Relaxed structures: HgZn3S4

Films of HgZn3S4 with (11-20) faces were cut to different thicknesses. Each has the bulk's composition, and bare surfaces. Indices refer to the conventional cell of the ordered crystal (P3m1). The in-plane lattice was held at the bulk's, and all atoms relaxed.

HgZn3S4 (P3m1), relaxed in HSE06:
{"group": "P3m1", "cell": {"a": 3.911, "c": 12.902}, "sites": [["Hg", "1a", 0, 0, 0.7561], ["S", "1a", 0, 0, 0.9515], ["S", "1b", "1/3", "2/3", 0.1911], ["S", "1b", "1/3", "2/3", 0.6706], ["S", "1c", "2/3", "1/3", 0.4319], ["Zn", "1b", "1/3", "2/3", 0.0093], ["Zn", "1b", "1/3", "2/3", 0.4896], ["Zn", "1c", "2/3", "1/3", 0.2499]]}

The (11-20) surface of HgZn3S4 (P3m1), 3.9 Å film, relaxed in HSE06:
16
Lattice="6.7735 0 0 0 12.9021 0 0 0 14.9292" pbc="T T F"
S 5.611 4.315 6.129
S 3.552 0.812 6.438
S 5.664 10.553 6.416
S 1.041 7.4 6.483
Zn 5.857 6.386 7.023
Zn 5.454 12.692 7.139
Hg 3.683 3.151 7.216
Zn 0.748 9.526 7.21
Hg 0.296 3.151 7.714
Zn 4.135 9.526 7.719
Zn 2.067 12.692 7.79
Zn 2.47 6.386 7.907
S 4.428 7.4 8.446
S 0.166 0.812 8.491
S 2.277 10.553 8.513
S 2.225 4.315 8.8

The (11-20) surface of HgZn3S4 (P3m1), 3.9 Å film, relaxed in PBEsol:
16
Lattice="6.6828 0 0 0 12.7878 0 0 0 14.9292" pbc="T T F"
S 5.518 4.295 6.113
S 3.525 0.799 6.429
S 5.595 10.458 6.412
S 1.021 7.336 6.471
Zn 5.768 6.33 7.038
Hg 3.614 3.122 7.236
Zn 0.748 9.438 7.217
Zn 5.397 12.57 7.161
Hg 0.273 3.122 7.693
Zn 4.089 9.438 7.713
Zn 2.056 12.57 7.768
Zn 2.427 6.33 7.891
S 0.184 0.799 8.5
S 4.362 7.336 8.458
S 2.254 10.458 8.517
S 2.177 4.295 8.816

The (11-20) surface of HgZn3S4 (P3m1), 3.9 Å film, relaxed in r2SCAN:
16
Lattice="6.7238 0 0 0 12.8906 0 0 0 14.9292" pbc="T T F"
S 5.541 4.338 6.105
S 3.55 0.804 6.439
S 5.634 10.544 6.426
S 1.034 7.396 6.488
Zn 5.811 6.38 7.022
Hg 3.623 3.145 7.247
Zn 0.753 9.51 7.215
Zn 5.431 12.669 7.156
Hg 0.262 3.145 7.682
Zn 4.115 9.51 7.714
Zn 2.069 12.669 7.773
Zn 2.449 6.38 7.907
S 4.396 7.396 8.441
S 0.188 0.804 8.49
S 2.273 10.544 8.503
S 2.179 4.338 8.824

The (11-20) surface of HgZn3S4 (P3m1), 5.8 Å film, relaxed in HSE06:
24
Lattice="6.7735 0 0 0 12.9021 0 0 0 16.8583" pbc="T T F"
S 5.851 4.254 6.153
S 3.263 0.674 6.421
S 5.523 10.447 6.423
S 1.186 7.386 6.453
Hg 3.82 3.028 6.675
Zn 5.943 6.412 6.829
Zn 0.771 9.557 6.907
Zn 5.29 12.643 6.887
Zn 2.191 0.052 8.429
S 6.693 0.789 8.429
Hg 6.768 3.456 8.429
S 2.381 4.27 8.429
Zn 2.237 6.633 8.429
S 4.526 7.335 8.429
Zn 4.507 9.719 8.429
S 2.232 10.547 8.429
Zn 5.943 6.412 10.029
Zn 0.771 9.557 9.951
Zn 5.29 12.643 9.971
Hg 3.82 3.028 10.183
S 3.263 0.674 10.437
S 1.186 7.386 10.405
S 5.523 10.447 10.435
S 5.851 4.254 10.705

The (11-20) surface of HgZn3S4 (P3m1), 5.8 Å film, relaxed in PBEsol:
24
Lattice="6.6828 0 0 0 12.7878 0 0 0 16.8583" pbc="T T F"
S 5.791 4.232 6.146
S 3.212 0.656 6.432
S 5.436 10.35 6.431
S 1.176 7.324 6.463
Hg 3.789 2.992 6.719
Zn 5.87 6.349 6.879
Zn 5.211 12.518 6.942
Zn 0.743 9.464 6.959
Zn 2.178 0.047 8.429
S 6.62 0.789 8.429
Hg 6.649 3.436 8.429
S 2.345 4.252 8.429
Zn 2.191 6.582 8.429
S 4.449 7.281 8.429
Zn 4.456 9.64 8.429
S 2.212 10.46 8.429
Zn 0.743 9.464 9.899
Zn 5.211 12.518 9.917
Zn 5.87 6.349 9.979
Hg 3.789 2.992 10.139
S 3.212 0.656 10.426
S 1.176 7.324 10.395
S 5.436 10.35 10.428
S 5.791 4.232 10.713

The (11-20) surface of HgZn3S4 (P3m1), 5.8 Å film, relaxed in r2SCAN:
24
Lattice="6.7238 0 0 0 12.8906 0 0 0 16.8583" pbc="T T F"
S 5.82 4.28 6.134
S 3.226 0.652 6.429
S 5.477 10.436 6.431
S 1.179 7.389 6.464
Hg 3.823 2.998 6.678
Zn 5.902 6.411 6.854
Zn 0.754 9.541 6.937
Zn 5.238 12.613 6.92
Zn 2.164 0.044 8.429
S 6.638 0.787 8.429
Hg 6.715 3.484 8.429
S 2.383 4.289 8.429
Zn 2.218 6.628 8.429
S 4.488 7.34 8.429
Zn 4.473 9.712 8.429
S 2.216 10.541 8.429
Zn 0.754 9.541 9.921
Zn 5.238 12.613 9.939
Zn 5.902 6.411 10.005
Hg 3.823 2.998 10.18
S 3.226 0.652 10.429
S 1.179 7.389 10.394
S 5.477 10.436 10.427
S 5.82 4.28 10.724

The (11-20) surface of HgZn3S4 (P3m1), 7.7 Å film, relaxed in HSE06:
32
Lattice="6.7735 0 0 0 12.9021 0 0 0 18.7875" pbc="T T F"
S 5.744 4.299 6.011
S 3.34 0.656 6.425
S 5.566 10.436 6.402
S 1.139 7.377 6.463
Hg 3.793 3.03 6.765
Zn 5.909 6.387 6.891
Zn 0.765 9.529 7.038
Zn 5.334 12.604 6.972
Hg 0.036 3.33 8.079
Zn 2.256 6.581 8.321
Zn 4.482 9.692 8.313
Zn 2.23 0.003 8.354
S 6.754 0.76 8.437
S 2.349 4.236 8.463
S 4.507 7.329 8.454
S 2.242 10.518 8.501
S 5.736 4.236 10.325
S 1.121 7.329 10.334
S 5.629 10.518 10.287
Zn 5.617 0.003 10.434
S 3.368 0.76 10.35
Zn 5.643 6.581 10.466
Zn 1.095 9.692 10.474
Hg 3.423 3.33 10.709
Zn 4.151 9.529 11.749
Zn 1.947 12.604 11.816
Zn 2.522 6.387 11.897
Hg 0.406 3.03 12.022
S 4.525 7.377 12.325
S 6.726 0.656 12.363
S 2.179 10.436 12.386
S 2.358 4.299 12.776

The (11-20) surface of HgZn3S4 (P3m1), 7.7 Å film, relaxed in PBEsol:
32
Lattice="6.6828 0 0 0 12.7878 0 0 0 18.7875" pbc="T T F"
S 5.682 4.285 6.009
S 5.482 10.334 6.424
S 3.285 0.632 6.454
S 1.132 7.316 6.49
Hg 3.778 2.984 6.802
Zn 5.837 6.326 6.943
Zn 5.25 12.47 7.033
Zn 0.74 9.437 7.099
Hg 0.003 3.315 8.104
Zn 2.217 6.527 8.344
Zn 4.43 9.609 8.336
Zn 2.207 0.003 8.382
S 6.669 0.757 8.448
S 2.319 4.211 8.464
S 4.44 7.271 8.469
S 2.219 10.431 8.516
S 3.327 0.757 10.339
S 5.66 4.211 10.324
S 1.098 7.271 10.318
S 5.561 10.431 10.272
Zn 5.548 0.003 10.406
Zn 5.558 6.527 10.443
Zn 1.089 9.609 10.451
Hg 3.345 3.315 10.684
Zn 4.082 9.437 11.689
Zn 2.496 6.326 11.845
Zn 1.909 12.47 11.754
Hg 0.436 2.984 11.986
S 6.627 0.632 12.334
S 4.473 7.316 12.298
S 2.14 10.334 12.363
S 2.341 4.285 12.778

The (11-20) surface of HgZn3S4 (P3m1), 7.7 Å film, relaxed in r2SCAN:
32
Lattice="6.7238 0 0 0 12.8906 0 0 0 18.7875" pbc="T T F"
S 5.701 4.332 5.989
S 3.306 0.633 6.443
S 5.523 10.423 6.418
S 1.132 7.377 6.485
Hg 3.792 3.003 6.775
Zn 5.867 6.384 6.916
Zn 5.285 12.572 7.006
Zn 0.75 9.512 7.072
Hg 0.032 3.338 8.064
Zn 2.238 6.578 8.335
Zn 4.452 9.683 8.325
S 6.701 0.755 8.441
Zn 2.21 12.886 8.371
S 2.344 4.252 8.469
S 4.472 7.333 8.459
S 2.227 10.511 8.506
S 3.339 0.755 10.347
S 5.706 4.252 10.319
S 1.11 7.333 10.328
S 5.589 10.511 10.281
Zn 5.572 12.886 10.416
Zn 5.599 6.578 10.452
Zn 1.09 9.683 10.462
Hg 3.394 3.338 10.724
Zn 4.112 9.512 11.715
Zn 1.923 12.572 11.781
Zn 2.505 6.384 11.871
Hg 0.43 3.003 12.013
S 6.668 0.633 12.344
S 4.494 7.377 12.303
S 2.161 10.423 12.37
S 2.339 4.332 12.799

The (11-20) surface of HgZn3S4 (P3m1), 9.6 Å film, relaxed in HSE06:
40
Lattice="6.7735 0 0 0 12.9021 0 0 0 20.7167" pbc="T T F"
S 5.8 4.3 5.999
S 3.305 0.606 6.422
S 5.543 10.407 6.439
S 1.141 7.366 6.465
Hg 3.89 2.942 6.582
Zn 5.902 6.392 6.875
Zn 0.761 9.516 7.013
Zn 5.314 12.578 6.969
Hg 0.01 3.351 8.161
S 2.359 4.241 8.236
S 6.743 0.755 8.418
Zn 2.239 6.588 8.359
S 4.5 7.325 8.445
Zn 4.497 9.691 8.397
Zn 2.219 12.895 8.404
S 2.249 10.512 8.458
S 3.349 0.727 10.358
Hg 3.333 3.314 10.358
S 5.737 4.212 10.358
Zn 5.668 6.552 10.358
S 1.142 7.332 10.358
Zn 1.102 9.707 10.358
S 5.617 10.501 10.358
Zn 5.611 12.892 10.358
S 6.743 0.755 12.299
S 4.5 7.325 12.271
Zn 4.497 9.691 12.319
S 2.249 10.512 12.259
Zn 2.219 12.895 12.313
Zn 2.239 6.588 12.357
S 2.359 4.241 12.481
Hg 0.01 3.351 12.556
Zn 0.761 9.516 13.704
Zn 5.314 12.578 13.748
Zn 5.902 6.392 13.841
Hg 3.89 2.942 14.135
S 3.305 0.606 14.294
S 1.141 7.366 14.252
S 5.543 10.407 14.278
S 5.8 4.3 14.718

The (11-20) surface of HgZn3S4 (P3m1), 9.6 Å film, relaxed in PBEsol:
40
Lattice="6.6828 0 0 0 12.7878 0 0 0 20.7167" pbc="T T F"
S 5.736 4.289 6.008
S 3.254 0.583 6.465
S 1.131 7.304 6.504
S 5.459 10.307 6.474
Hg 3.877 2.897 6.64
Zn 5.829 6.33 6.948
Zn 5.233 12.448 7.049
Zn 0.734 9.421 7.089
Hg 6.677 3.33 8.176
S 2.333 4.219 8.243
S 6.66 0.752 8.447
Zn 2.199 6.532 8.39
Zn 4.442 9.61 8.426
Zn 2.194 12.775 8.434
S 4.428 7.27 8.476
S 2.224 10.423 8.487
S 3.307 0.717 10.358
Hg 3.266 3.279 10.358
S 5.657 4.188 10.358
Zn 5.586 6.499 10.358
S 1.122 7.272 10.358
Zn 1.085 9.62 10.358
S 5.544 10.414 10.358
Zn 5.54 12.777 10.358
S 4.428 7.27 12.241
S 2.224 10.423 12.23
S 6.66 0.752 12.27
Zn 2.199 6.532 12.326
Zn 4.442 9.61 12.291
Zn 2.194 12.775 12.283
Hg 6.677 3.33 12.541
S 2.333 4.219 12.473
Zn 0.734 9.421 13.628
Zn 5.233 12.448 13.668
Zn 5.829 6.33 13.769
Hg 3.877 2.897 14.077
S 1.131 7.304 14.212
S 5.459 10.307 14.243
S 3.254 0.583 14.251
S 5.736 4.289 14.709

The (11-20) surface of HgZn3S4 (P3m1), 9.6 Å film, relaxed in r2SCAN:
40
Lattice="6.7238 0 0 0 12.8906 0 0 0 20.7167" pbc="T T F"
S 5.768 4.338 5.982
S 3.269 0.576 6.448
S 1.13 7.367 6.492
S 5.499 10.393 6.462
Hg 3.933 2.887 6.564
Zn 5.855 6.394 6.914
Zn 5.265 12.543 7.017
Zn 0.745 9.498 7.056
Hg 0.014 3.372 8.168
S 2.369 4.258 8.21
S 6.687 0.753 8.43
Zn 2.217 6.58 8.376
Zn 4.463 9.684 8.414
Zn 2.192 12.875 8.428
S 4.46 7.331 8.463
S 2.231 10.505 8.473
S 3.319 0.72 10.358
Hg 3.255 3.319 10.358
S 5.687 4.228 10.358
Zn 5.624 6.55 10.358
S 1.132 7.331 10.358
Zn 1.091 9.694 10.358
S 5.575 10.497 10.358
Zn 5.566 12.878 10.358
S 2.231 10.505 12.244
S 6.687 0.753 12.286
Zn 2.217 6.58 12.341
S 4.46 7.331 12.254
Zn 4.463 9.684 12.302
Zn 2.192 12.875 12.289
Hg 0.014 3.372 12.549
S 2.369 4.258 12.507
Zn 0.745 9.498 13.66
Zn 5.265 12.543 13.7
Zn 5.855 6.394 13.803
Hg 3.933 2.887 14.153
S 1.13 7.367 14.225
S 3.269 0.576 14.269
S 5.499 10.393 14.255
S 5.768 4.338 14.735
